Relaxed structures from a DFT study of S on O's site in HfSiO4 (I41/amd)

They can include metastable forms and reference structures, such as a clean host or a free molecule. Learned potentials proposed many of the starting structures, and made any amorphous part.

A periodic cell (Hf42O167SSi42, charge +4), relaxed in r2SCAN:
252
Lattice="-13.1625 0 5.9708 -6.5812 -13.1625 0 3.2906 3.2906 14.927" pbc="T T T"
O -4.505 -8.267 0.301
Si -3.278 -4.922 0.733
O -6.803 -10.112 1.197
O -9.914 -12.732 1.829
O -3.269 -6.142 1.809
O -3.275 -3.715 1.826
Si -6.579 -4.882 2.236
Hf -3.308 -1.648 2.241
O -7.8 -8.096 2.621
O -5.339 -8.051 2.554
O -1.171 -1.604 2.614
Si -6.802 -10.649 2.69
O -5.366 -1.627 2.657
O -7.834 -11.665 3.329
O -11.949 -11.507 3.318
O -5.368 -4.952 3.321
O -7.784 -4.95 3.327
Si -6.538 -8.112 3.621
Hf -9.922 -11.536 3.733
Hf -9.873 -4.939 3.727
Hf -3.283 -4.94 3.733
Si -6.588 -1.632 3.726
O -6.469 -9.755 4.078
O -9.814 -9.462 4.134
O -9.864 -7.021 4.147
O -3.304 -7.024 4.133
O -9.851 -2.85 4.13
O -3.268 -2.861 4.137
O -3.279 -0.43 4.149
O -13.164 -9.471 4.796
O -13.152 -7.043 4.796
O -6.578 -2.858 4.801
O 0.046 -0.453 4.806
O -6.587 -0.418 4.812
O -6.558 -7.161 4.894
Hf -13.154 -11.525 5.216
Si -9.832 -8.246 5.22
Hf -13.159 -5 5.181
Hf -6.577 -4.906 5.216
Si -3.276 -1.652 5.227
Si -9.861 -1.646 5.219
Hf -6.674 -11.69 5.39
O -15.343 -11.494 5.532
O -11.105 -11.522 5.634
O -8.643 -4.956 5.63
O -2.081 -4.951 5.628
O -11.085 -4.944 5.63
O -4.515 -4.945 5.631
O -8.68 -11.525 5.666
O -17.896 -11.691 6.188
O -11.055 -8.259 6.295
O -8.591 -8.287 6.285
O -4.562 -8.274 6.287
O -15.229 -8.248 6.28
O -11.073 -1.711 6.313
O -8.644 -1.653 6.299
O -4.498 -1.648 6.297
O -2.054 -1.636 6.302
Si -9.909 -11.523 6.739
Hf -13.145 -8.259 6.694
Si -9.864 -4.969 6.706
Si -3.295 -4.947 6.711
Hf -13.167 -1.89 6.723
Hf -6.564 -1.641 6.716
Si -16.264 -11.522 6.815
Hf -6.576 -8.126 6.865
O -13.191 -10.326 7.118
O -6.575 -10.294 7.058
O -13.153 -6.218 7.112
O -6.582 -6.114 7.147
O -13.169 -3.824 7.12
O -6.578 -3.704 7.115
O -6.609 0.435 7.125
O -0.009 0.434 7.173
S -18.754 -12.539 7.301
O -16.341 -10.293 7.826
O -9.883 -10.304 7.8
O -9.855 -6.187 7.779
O -3.311 -6.169 7.787
O -9.854 -3.757 7.795
O -3.286 -3.726 7.788
O -9.636 0.413 7.846
O -3.297 0.421 7.798
Si -13.117 -11.524 8.215
Si -6.572 -11.464 8.23
Hf -16.415 -8.179 8.18
Hf -9.883 -8.244 8.218
Hf -3.276 -8.232 8.203
Si -13.158 -5.039 8.219
Si -6.579 -4.889 8.225
Hf -9.816 -1.726 8.22
Hf -3.281 -1.65 8.213
O -11.945 -8.26 8.609
O -14.373 -8.242 8.612
O -11.928 -1.758 8.637
O -7.778 -1.664 8.626
O -1.205 -1.656 8.621
O -5.354 -1.631 8.616
O -18.56 -11.663 8.661
O -7.786 -8.212 8.652
O -5.362 -8.204 8.662
O -14.316 -11.507 9.329
O -11.909 -11.52 9.285
O -14.377 -4.982 9.282
O -11.939 -4.98 9.28
O -7.797 -4.917 9.294
O -5.362 -4.916 9.291
O -1.211 1.7 9.284
O 1.222 1.699 9.301
Hf -16.291 -11.527 9.739
Si -13.158 -8.251 9.691
Si -6.578 -8.211 9.749
Hf -9.865 -4.959 9.708
Hf -3.29 -4.926 9.687
Si -13.151 -1.694 9.707
Si -6.56 -1.638 9.706
Si 0.009 -1.635 9.706
Hf -3.269 1.645 9.712
O -16.515 -9.458 10.092
O -9.868 -9.444 10.111
O -9.88 -7.018 10.105
O -3.244 -7.001 10.13
O -9.85 -2.869 10.108
O -3.286 -2.854 10.111
O -9.904 -0.431 10.107
O -3.271 -0.421 10.108
O -13.165 -9.461 10.777
O -6.581 -9.428 10.815
O -13.166 -7.033 10.768
O -6.588 -6.994 10.81
O -13.2 -2.893 10.788
O -6.566 -2.849 10.785
O -6.576 -0.415 10.778
O 0.017 -0.411 10.776
Si -16.492 -8.242 11.185
Si -9.888 -8.228 11.187
Si -3.245 -8.213 11.202
Hf -13.165 -4.973 11.195
Hf -6.584 -4.916 11.202
Si -9.878 -1.652 11.192
Si -3.282 -1.632 11.19
Hf -6.533 1.641 11.231
Hf 0.016 1.653 11.221
O -17.714 -11.526 11.499
O -15.262 -11.511 11.603
O -11.093 -4.933 11.598
O -8.658 -4.942 11.604
O -4.506 -4.914 11.595
O -2.064 -4.912 11.589
O -4.486 1.656 11.609
O -2.053 1.661 11.61
O 2.089 1.713 11.656
O -15.272 -8.245 12.259
O -11.101 -8.228 12.262
O -8.671 -8.215 12.269
O -4.498 -8.202 12.27
O -11.102 -1.668 12.263
O -8.661 -1.627 12.267
O -4.5 -1.615 12.269
O -2.066 -1.622 12.27
Si -3.283 -4.879 12.648
Si -16.516 -11.513 12.659
Hf -13.174 -8.24 12.656
Hf -6.64 -8.218 12.683
Si -9.878 -4.928 12.68
Hf -13.155 -1.724 12.726
Hf -6.58 -1.638 12.685
Hf 0.003 -1.646 12.686
Si -3.269 1.674 12.686
O -13.169 -10.305 13.099
O -6.576 -10.285 13.124
O -13.17 -6.173 13.089
O -6.562 -6.154 13.117
O -13.164 -3.748 13.098
O -6.6 -3.713 13.087
O -6.584 0.436 13.098
O 0.018 0.437 13.104
O -16.509 -10.299 13.743
O -3.289 -6.095 13.745
O -3.278 -3.668 13.734
O -9.938 0.436 13.736
O -9.86 -10.276 13.762
O -9.881 -6.142 13.759
O -9.874 -3.711 13.759
O -3.278 0.465 13.769
Hf -3.458 -8.092 14.081
Hf -9.886 -8.207 14.164
Si -13.165 -4.965 14.176
Si -6.59 -4.92 14.174
Hf -9.866 -1.639 14.17
Hf -3.289 -1.575 14.159
Si -6.59 1.646 14.186
Si 0.011 1.648 14.189
O -5.372 -8.258 14.621
O -14.384 -8.24 14.562
O -11.946 -8.232 14.563
O -7.802 -8.2 14.587
O -11.944 -1.653 14.588
O -7.8 -1.629 14.587
O -5.363 -1.629 14.587
O -1.207 -1.632 14.585
O -5.368 -4.876 15.242
O -14.38 -4.946 15.251
O -11.95 -4.941 15.253
O -7.799 -4.93 15.261
O -7.813 1.642 15.262
O -1.202 1.648 15.272
O 1.238 1.637 15.271
O -5.373 1.651 15.263
Si -13.162 -8.232 15.621
Hf -3.297 -4.77 15.591
Si -6.613 -8.223 15.687
Hf -9.877 -4.924 15.653
Si -6.582 -1.634 15.664
Hf -9.873 1.656 15.687
Hf -3.291 1.679 15.663
O -3.295 -2.777 16.047
O -16.409 -9.43 16.099
O -9.856 -9.428 16.071
O -9.861 -6.996 16.071
O -9.867 -2.852 16.077
O -9.873 -0.405 16.088
O -3.289 -0.372 16.099
O -13.16 -9.44 16.721
O -13.157 -7.021 16.712
O -6.545 -7.005 16.758
O -13.158 -2.852 16.754
O -6.594 -2.844 16.754
O -6.58 -0.423 16.753
Si -9.848 -8.212 17.134
Hf -13.164 -4.914 17.139
Hf -6.604 -4.903 17.149
Si -9.869 -1.635 17.153
Hf -6.587 1.626 17.162
O -11.096 -4.958 17.57
O -8.653 -4.951 17.573
O -8.648 1.695 17.624
O -4.519 1.681 17.584
O -11.063 -8.228 18.214
O -11.08 -1.654 18.241
O -8.656 -1.646 18.242
O -15.23 -8.212 18.336
Hf -13.083 -8.234 18.496
Si -9.876 -4.963 18.639
Si -9.86 1.707 18.712
O -13.205 -6.211 19.066
O -13.153 -3.746 19.052
O -6.618 2.906 19.105
O -9.869 0.432 19.747
O -9.858 2.901 19.874
Si -13.157 -4.966 20.124
O -11.932 -1.65 20.552

A periodic cell (Hf42O167SSi42, charge -2), relaxed in r2SCAN:
252
Lattice="-13.1625 0 5.9708 -6.5812 -13.1625 0 3.2906 3.2906 14.927" pbc="T T T"
O -4.504 -8.185 0.282
Si -3.286 -4.924 0.737
O -6.583 -10.142 0.993
S -6.584 -12.657 1.392
O -9.851 -12.73 1.828
O -3.252 -6.137 1.813
O -3.31 -3.716 1.824
Si -6.582 -4.915 2.226
Hf -3.274 -1.641 2.243
Si -6.586 -10.649 2.593
O -7.847 -7.999 2.598
O -5.318 -8.001 2.6
O -1.24 -1.804 2.687
O -5.359 -1.643 2.654
O -11.942 -11.513 3.325
O -5.365 -4.954 3.298
O -7.804 -4.947 3.294
O -7.828 -11.365 3.501
O -5.342 -11.364 3.499
Si -6.583 -8.535 3.601
Hf -9.872 -4.945 3.723
Hf -3.294 -4.94 3.723
Si -6.574 -1.678 3.738
Hf -9.833 -11.507 3.768
O -9.86 -2.871 4.132
O -3.277 -0.437 4.148
O -9.861 -9.425 4.154
O -9.915 -6.993 4.158
O -3.252 -6.991 4.158
O -3.317 -2.876 4.159
O -13.168 -9.462 4.808
O -6.585 -7.129 4.762
O -13.163 -7.03 4.806
O -6.581 -2.903 4.801
O -6.578 -0.454 4.813
O -0.002 -0.462 4.81
O -6.584 -9.447 5.046
Hf -13.168 -11.541 5.229
Si -9.884 -8.213 5.232
Hf -6.584 -5.083 5.175
Hf -13.159 -4.973 5.218
Si -9.867 -1.662 5.219
Si -3.294 -1.653 5.226
Hf -6.587 -11.53 5.312
O -17.635 -11.468 5.575
O -8.657 -4.962 5.624
O -4.512 -4.965 5.626
O -11.088 -4.935 5.64
O -2.073 -4.927 5.642
O -8.671 -11.56 5.724
O -15.232 -11.523 5.659
O -11.103 -11.518 5.655
O -15.233 -8.238 6.289
O -11.109 -8.24 6.307
O -8.693 -8.209 6.339
O -4.476 -8.208 6.338
O -11.077 -1.713 6.297
O -2.083 -1.655 6.313
O -8.653 -1.646 6.297
O -4.509 -1.644 6.307
Si -16.479 -11.513 6.72
Hf -13.173 -8.26 6.722
Hf -6.585 -8.236 6.699
Si -9.865 -4.944 6.713
Si -3.299 -4.941 6.706
Hf -13.163 -1.758 6.681
Hf -6.588 -1.683 6.703
Si -9.906 -11.529 6.753
O -13.166 -10.324 7.135
O -13.165 -6.202 7.136
O -6.589 -6.16 7.107
O -13.166 -3.801 7.111
O -6.589 -3.728 7.125
O -6.586 0.406 7.136
O -6.587 -10.324 7.228
O -0.005 0.389 7.174
O -16.505 -10.293 7.797
O -9.899 -10.311 7.83
O -9.885 -6.156 7.798
O -3.28 -6.15 7.793
O -9.848 -3.733 7.798
O -3.306 -3.724 7.788
O -9.897 0.428 7.797
O -3.335 0.419 7.83
Si -13.18 -11.541 8.214
Hf -16.49 -8.206 8.199
Hf -9.874 -8.231 8.213
Hf -3.295 -8.23 8.208
Si -13.164 -4.988 8.216
Si -6.587 -4.945 8.189
Hf -9.892 -1.647 8.206
Hf -3.301 -1.648 8.21
Si -0.005 1.606 8.255
O -14.381 -8.246 8.622
O -11.947 -8.245 8.633
O -7.812 -8.227 8.642
O -5.356 -8.226 8.641
O -7.81 -1.654 8.618
O -5.371 -1.658 8.622
O -1.224 -1.657 8.627
O -11.925 -1.806 8.656
O -14.393 -11.519 9.293
O -11.963 -11.529 9.299
O -14.377 -4.955 9.296
O -11.946 -4.964 9.291
O -7.798 -4.957 9.28
O -5.37 -4.952 9.267
O -1.227 1.6 9.326
O 1.219 1.602 9.321
Hf -16.503 -11.509 9.734
Si -13.171 -8.239 9.702
Si -6.584 -8.237 9.702
Hf -9.872 -4.939 9.696
Hf -3.293 -4.936 9.68
Si -13.164 -1.685 9.699
Si -6.594 -1.65 9.691
Si -0.004 -1.652 9.698
Hf -3.305 1.645 9.717
O -16.468 -9.426 10.126
O -9.872 -9.447 10.134
O -9.874 -7.011 10.12
O -3.285 -7.005 10.107
O -9.852 -2.878 10.128
O -3.296 -2.855 10.104
O -9.891 -0.438 10.115
O -3.299 -0.426 10.12
O -13.163 -9.451 10.788
O -6.589 -9.456 10.78
O -13.165 -7.023 10.784
O -6.585 -7.016 10.779
O -13.162 -2.885 10.813
O -6.591 -2.865 10.769
O -6.592 -0.435 10.775
O 0.001 -0.442 10.785
Si -16.448 -8.211 11.201
Si -9.87 -8.224 11.202
Si -3.289 -8.224 11.185
Hf -13.166 -4.946 11.199
Hf -6.588 -4.942 11.174
Si -9.877 -1.652 11.193
Si -3.295 -1.644 11.189
Hf -6.595 1.643 11.187
Hf -0.001 1.64 11.208
O -15.23 -11.516 11.626
O -11.092 -4.942 11.61
O -8.661 -4.943 11.6
O -4.514 -4.896 11.566
O -2.071 -4.895 11.569
O -4.515 1.65 11.613
O 2.076 1.631 11.607
O -2.082 1.654 11.621
O -17.662 -11.566 11.693
O -4.519 -8.225 12.24
O -15.223 -8.234 12.277
O -11.088 -8.223 12.278
O -8.656 -8.222 12.285
O -11.085 -1.655 12.283
O -8.658 -1.638 12.271
O -4.515 -1.63 12.262
O -2.076 -1.632 12.263
Si -3.293 -4.892 12.639
Hf -13.161 -8.234 12.689
Hf -6.575 -8.22 12.69
Si -9.873 -4.939 12.684
Hf -13.166 -1.663 12.678
Hf -6.588 -1.643 12.676
Hf 0 -1.648 12.678
Si -9.848 1.632 12.723
Si -3.299 1.663 12.691
O -13.157 -10.302 13.104
O -6.58 -10.304 13.105
O -13.156 -6.161 13.1
O -6.599 -6.136 13.072
O -13.156 -3.729 13.11
O -6.603 -3.708 13.077
O -6.582 0.43 13.098
O -0.014 0.428 13.091
O -3.293 -6.104 13.685
O -3.295 -3.666 13.712
O -16.433 -10.311 13.794
O -9.88 -10.285 13.769
O -9.873 -6.153 13.767
O -9.869 -3.723 13.761
O -9.834 0.417 13.802
O -3.296 0.448 13.767
Hf -9.863 -8.22 14.19
Hf -3.29 -8.172 14.167
Si -13.156 -4.947 14.18
Si -6.596 -4.924 14.156
Hf -9.874 -1.653 14.183
Hf -3.292 -1.607 14.169
Si -6.576 1.644 14.181
Si -0.008 1.639 14.181
O -5.401 -8.175 14.531
O -14.374 -8.232 14.594
O -11.941 -8.23 14.595
O -7.805 -8.222 14.619
O -11.945 -1.658 14.598
O -7.802 -1.641 14.581
O -5.373 -1.629 14.58
O -1.21 -1.629 14.58
O -14.376 -4.945 15.248
O -7.805 -4.938 15.242
O -5.372 -4.889 15.209
O -11.94 -4.944 15.259
O -7.787 1.644 15.263
O -5.358 1.649 15.257
O 1.203 1.583 15.255
O -1.226 1.659 15.254
Hf -3.292 -4.827 15.61
Si -13.159 -8.232 15.673
Si -6.555 -8.217 15.677
Hf -9.86 -4.942 15.678
Si -6.589 -1.633 15.662
Hf -9.865 1.639 15.688
Hf -3.286 1.665 15.685
O -3.292 -2.774 16.013
O -16.45 -9.447 16.085
O -9.875 -9.436 16.094
O -9.878 -7.01 16.093
O -9.868 -2.87 16.08
O -9.869 -0.442 16.095
O -3.29 -0.386 16.096
O -13.153 -9.449 16.75
O -13.156 -7.011 16.744
O -13.164 -2.87 16.743
O -6.62 -2.841 16.742
O -6.581 -0.418 16.739
O -6.531 -6.997 16.753
Si -9.865 -8.224 17.178
Hf -13.156 -4.94 17.156
Hf -6.544 -4.913 17.154
Si -9.87 -1.66 17.166
Hf -6.573 1.645 17.167
O -11.083 -4.941 17.574
O -8.655 -4.946 17.572
O -8.651 1.629 17.568
O -4.502 1.648 17.581
O -15.222 -8.226 18.21
O -11.091 -1.671 18.237
O -8.657 -1.662 18.246
O -11.087 -8.236 18.253
Hf -13.165 -8.226 18.664
Si -9.865 -4.956 18.654
Si -9.866 1.638 18.654
O -13.145 -6.14 19.044
O -13.146 -3.713 19.051
O -6.586 2.852 19.072
O -9.87 0.389 19.701
O -9.866 2.847 19.717
Si -13.149 -4.93 20.13
O -11.946 -1.641 20.55

A periodic cell (Hf42O167SSi42, charge -1, atomic moments summing to 0.5 μB), relaxed in r2SCAN:
252
Lattice="-13.1625 0 5.9708 -6.5812 -13.1625 0 3.2906 3.2906 14.927" pbc="T T T"
O -4.504 -8.189 0.304
Si -3.289 -4.936 0.742
O -6.581 -10.134 1.023
S -6.583 -12.677 1.346
O -9.841 -12.732 1.827
O -3.273 -6.151 1.82
O -3.303 -3.726 1.827
Si -6.581 -4.909 2.236
Hf -3.274 -1.647 2.243
Si -6.584 -10.874 2.501
O -7.825 -8.12 2.631
O -5.337 -8.122 2.631
O -1.234 -1.8 2.679
O -5.357 -1.643 2.655
O -11.943 -11.519 3.324
O -7.801 -4.933 3.307
O -5.365 -4.938 3.31
O -7.831 -11.344 3.49
O -5.336 -11.343 3.489
Si -6.582 -8.359 3.69
Hf -9.871 -4.944 3.727
Hf -3.294 -4.939 3.728
Si -6.574 -1.663 3.735
Hf -9.855 -11.51 3.765
O -9.861 -2.871 4.135
O -3.275 -0.436 4.146
O -9.884 -9.433 4.155
O -9.894 -7.003 4.154
O -3.272 -7.001 4.153
O -3.312 -2.874 4.157
O -13.164 -9.465 4.809
O -6.583 -7.066 4.775
O -13.162 -7.037 4.806
O -6.58 -2.885 4.805
O -6.578 -0.445 4.815
O -0.001 -0.446 4.792
O -6.583 -9.426 4.959
Hf -13.171 -11.539 5.23
Si -9.881 -8.22 5.232
Hf -13.162 -4.988 5.212
Hf -6.584 -5.001 5.201
Si -9.869 -1.66 5.221
Si -3.292 -1.651 5.226
Hf -6.583 -11.524 5.301
O -17.643 -11.465 5.58
O -8.658 -4.951 5.63
O -4.511 -4.952 5.632
O -11.091 -4.944 5.639
O -2.073 -4.933 5.639
O -8.668 -11.551 5.71
O -15.234 -11.529 5.656
O -11.101 -11.522 5.652
O -15.234 -8.242 6.297
O -11.1 -8.236 6.311
O -8.677 -8.22 6.325
O -4.489 -8.219 6.323
O -11.082 -1.716 6.298
O -2.079 -1.65 6.31
O -8.655 -1.647 6.301
O -4.509 -1.644 6.306
Si -16.477 -11.517 6.717
Si -9.899 -11.528 6.747
Hf -13.167 -8.265 6.721
Hf -6.584 -8.231 6.71
Si -9.87 -4.946 6.715
Si -3.295 -4.94 6.71
Hf -13.162 -1.807 6.683
Hf -6.586 -1.668 6.712
O -13.165 -10.324 7.137
O -13.165 -6.212 7.137
O -6.587 -6.159 7.112
O -13.165 -3.817 7.112
O -6.588 -3.73 7.121
O -6.584 0.409 7.138
O -6.584 -10.317 7.185
O -0.002 0.402 7.158
O -16.489 -10.3 7.798
O -9.895 -10.308 7.823
O -9.88 -6.16 7.797
O -3.286 -6.153 7.791
O -9.858 -3.735 7.799
O -3.298 -3.722 7.79
O -9.904 0.426 7.797
O -3.326 0.421 7.825
Si -13.173 -11.538 8.218
Hf -16.467 -8.224 8.206
Hf -9.872 -8.232 8.216
Hf -3.291 -8.231 8.208
Si -13.164 -5.004 8.22
Si -6.586 -4.945 8.195
Hf -9.889 -1.652 8.209
Hf -3.296 -1.647 8.211
Si -0.001 1.62 8.239
O -14.381 -8.247 8.625
O -11.946 -8.248 8.634
O -7.803 -8.23 8.631
O -5.362 -8.229 8.63
O -11.93 -1.802 8.649
O -7.807 -1.654 8.62
O -5.371 -1.657 8.622
O -1.219 -1.654 8.624
O -14.388 -11.524 9.294
O -11.956 -11.528 9.3
O -14.378 -4.965 9.294
O -11.946 -4.97 9.292
O -7.798 -4.952 9.282
O -5.368 -4.947 9.271
O -1.221 1.619 9.311
O 1.221 1.62 9.307
Hf -16.476 -11.512 9.734
Si -13.167 -8.242 9.706
Si -6.582 -8.235 9.703
Hf -9.87 -4.94 9.699
Hf -3.292 -4.933 9.681
Si -13.163 -1.686 9.699
Si -6.591 -1.651 9.696
Si -0.001 -1.651 9.699
Hf -3.298 1.645 9.716
O -16.443 -9.434 10.127
O -9.869 -9.445 10.13
O -9.871 -7.012 10.12
O -3.288 -7.004 10.102
O -9.853 -2.875 10.126
O -3.294 -2.854 10.106
O -9.891 -0.438 10.114
O -3.294 -0.425 10.119
O -13.165 -9.454 10.79
O -6.585 -9.452 10.782
O -13.165 -7.024 10.784
O -6.584 -7.015 10.779
O -13.162 -2.881 10.815
O -6.589 -2.866 10.775
O -6.588 -0.435 10.778
O 0.003 -0.438 10.783
Si -16.447 -8.218 11.201
Si -9.87 -8.225 11.202
Si -3.29 -8.224 11.177
Hf -13.164 -4.947 11.202
Hf -6.586 -4.94 11.181
Si -9.875 -1.651 11.195
Si -3.293 -1.642 11.191
Hf -6.586 1.639 11.195
Hf 0.003 1.641 11.203
O -15.229 -11.523 11.622
O -11.09 -4.942 11.61
O -8.658 -4.943 11.603
O -4.511 -4.897 11.573
O -2.072 -4.897 11.575
O -4.509 1.65 11.614
O 2.078 1.627 11.604
O -2.075 1.653 11.616
O -17.661 -11.556 11.679
O -4.514 -8.222 12.242
O -15.228 -8.227 12.281
O -11.087 -8.224 12.278
O -8.655 -8.222 12.283
O -11.086 -1.652 12.28
O -8.657 -1.64 12.274
O -4.512 -1.631 12.267
O -2.075 -1.633 12.267
Si -3.292 -4.887 12.645
Hf -13.16 -8.235 12.691
Hf -6.579 -8.222 12.691
Si -9.871 -4.94 12.685
Hf -13.164 -1.661 12.681
Hf -6.586 -1.646 12.681
Hf -0.001 -1.649 12.68
Si -9.849 1.632 12.717
Si -3.292 1.661 12.69
O -13.157 -10.305 13.107
O -6.573 -10.304 13.106
O -13.157 -6.16 13.1
O -6.592 -6.139 13.08
O -13.158 -3.729 13.11
O -6.594 -3.712 13.086
O -6.578 0.427 13.102
O -0.009 0.425 13.093
O -3.292 -6.1 13.698
O -3.293 -3.67 13.727
O -16.432 -10.309 13.787
O -9.874 -10.288 13.77
O -9.871 -6.154 13.767
O -9.869 -3.724 13.763
O -9.838 0.418 13.797
O -3.29 0.445 13.767
Hf -3.291 -8.165 14.134
Hf -9.864 -8.222 14.189
Si -13.158 -4.947 14.181
Si -6.59 -4.927 14.166
Hf -9.872 -1.653 14.182
Hf -3.291 -1.608 14.173
Si -6.574 1.642 14.184
Si -0.001 1.637 14.179
O -5.392 -8.172 14.536
O -14.374 -8.231 14.595
O -11.942 -8.23 14.596
O -7.802 -8.23 14.613
O -11.944 -1.656 14.595
O -7.798 -1.651 14.589
O -5.367 -1.636 14.588
O -1.213 -1.636 14.586
O -5.369 -4.897 15.231
O -14.377 -4.946 15.251
O -11.942 -4.944 15.26
O -7.801 -4.941 15.251
O -7.788 1.641 15.266
O -5.357 1.645 15.261
O 1.211 1.578 15.255
O -1.217 1.655 15.258
Hf -3.291 -4.836 15.614
Si -13.159 -8.232 15.674
Si -6.558 -8.222 15.673
Hf -9.866 -4.943 15.673
Si -6.583 -1.643 15.668
Hf -9.864 1.637 15.684
Hf -3.284 1.663 15.681
O -16.451 -9.448 16.08
O -9.874 -9.438 16.094
O -9.874 -7.011 16.093
O -9.869 -2.874 16.081
O -3.29 -2.798 16.052
O -9.869 -0.443 16.094
O -3.288 -0.394 16.093
O -13.157 -7.013 16.748
O -13.163 -2.868 16.747
O -6.595 -2.855 16.749
O -6.582 -0.428 16.747
O -13.156 -9.448 16.753
O -6.547 -7.005 16.754
Si -9.868 -8.226 17.176
Hf -13.158 -4.94 17.158
Hf -6.566 -4.931 17.161
Si -9.871 -1.662 17.165
Hf -6.576 1.643 17.168
O -11.084 -4.947 17.575
O -8.654 -4.948 17.574
O -8.651 1.626 17.57
O -4.502 1.648 17.582
O -15.229 -8.223 18.212
O -11.089 -1.674 18.241
O -8.656 -1.671 18.244
O -11.089 -8.234 18.252
Hf -13.164 -8.226 18.664
Si -9.868 -4.961 18.653
Si -9.868 1.637 18.654
O -13.151 -6.143 19.052
O -13.151 -3.716 19.059
O -6.588 2.853 19.075
O -9.869 0.385 19.707
O -9.868 2.844 19.72
Si -13.154 -4.932 20.139
O -11.945 -1.654 20.558
